Relaxed structures: Mg2Ni

Biaxial strain was applied to Mg2Ni in the (10-10) plane. Positive strain is tensile. The atoms and the rest of the lattice relaxed, so that the only stress is the imposed one.

Mg2Ni (P6222), -0.75% biaxial strain in the (10-10) plane, relaxed in PBEsol (VASP):
{"group": "C222", "cell": {"a": 5.102, "b": 8.948, "c": 12.975}, "sites": [["Mg", "4g", 0, 0.1638, 0], ["Mg", "4j", 0, 0.5, 0.1159], ["Mg", "4k", 0.25, 0.25, 0.2173], ["Mg", "4k", 0.25, 0.25, 0.4489], ["Mg", "8l", 0.2467, 0.0829, 0.6667], ["Ni", "2c", 0, 0.5, 0.5], ["Ni", "2d", 0, 0, 0.5], ["Ni", "4i", 0, 0, 0.1667], ["Ni", "4k", 0.25, 0.25, 0.8334]]}

Mg2Ni (P6222), +0.75% biaxial strain in the (10-10) plane, relaxed in PBEsol (VASP):
{"group": "C222", "cell": {"a": 5.179, "b": 8.862, "c": 13.171}, "sites": [["Mg", "4h", 0, 0.1648, 0.5], ["Mg", "4j", 0, 0.5, 0.3841], ["Mg", "4k", 0.25, 0.25, 0.7176], ["Mg", "4k", 0.25, 0.25, 0.9496], ["Mg", "8l", 0.2461, 0.0814, 0.1667], ["Ni", "2a", 0, 0, 0], ["Ni", "2b", 0, 0.5, 0], ["Ni", "4i", 0, 0, 0.3333], ["Ni", "4k", 0.25, 0.25, 0.3333]]}

Mg2Ni (P6222), +1.5% biaxial strain in the (10-10) plane, relaxed in PBEsol (VASP):
{"group": "C222", "cell": {"a": 5.218, "b": 8.818, "c": 13.269}, "sites": [["Mg", "4h", 0, 0.1653, 0.5], ["Mg", "4j", 0, 0.5, 0.3841], ["Mg", "4k", 0.25, 0.25, 0.7177], ["Mg", "4k", 0.25, 0.25, 0.9499], ["Mg", "8l", 0.2459, 0.0806, 0.1666], ["Ni", "2a", 0, 0, 0], ["Ni", "2b", 0, 0.5, 0], ["Ni", "4i", 0, 0, 0.3334], ["Ni", "4k", 0.25, 0.25, 0.3332]]}

Mg2Ni (P6222), +1.5% biaxial strain in the (10-10) plane, other dimensions held, relaxed in PBEsol (VASP):
{"group": "C222", "cell": {"a": 5.218, "b": 8.904, "c": 13.269}, "sites": [["Mg", "4h", 0, 0.1646, 0.5], ["Mg", "4j", 0, 0.5, 0.3837], ["Mg", "4k", 0.25, 0.25, 0.7171], ["Mg", "4k", 0.25, 0.25, 0.9501], ["Mg", "8l", 0.2457, 0.0811, 0.1667], ["Ni", "2a", 0, 0, 0], ["Ni", "2b", 0, 0.5, 0], ["Ni", "4i", 0, 0, 0.3334], ["Ni", "4k", 0.25, 0.25, 0.3333]]}
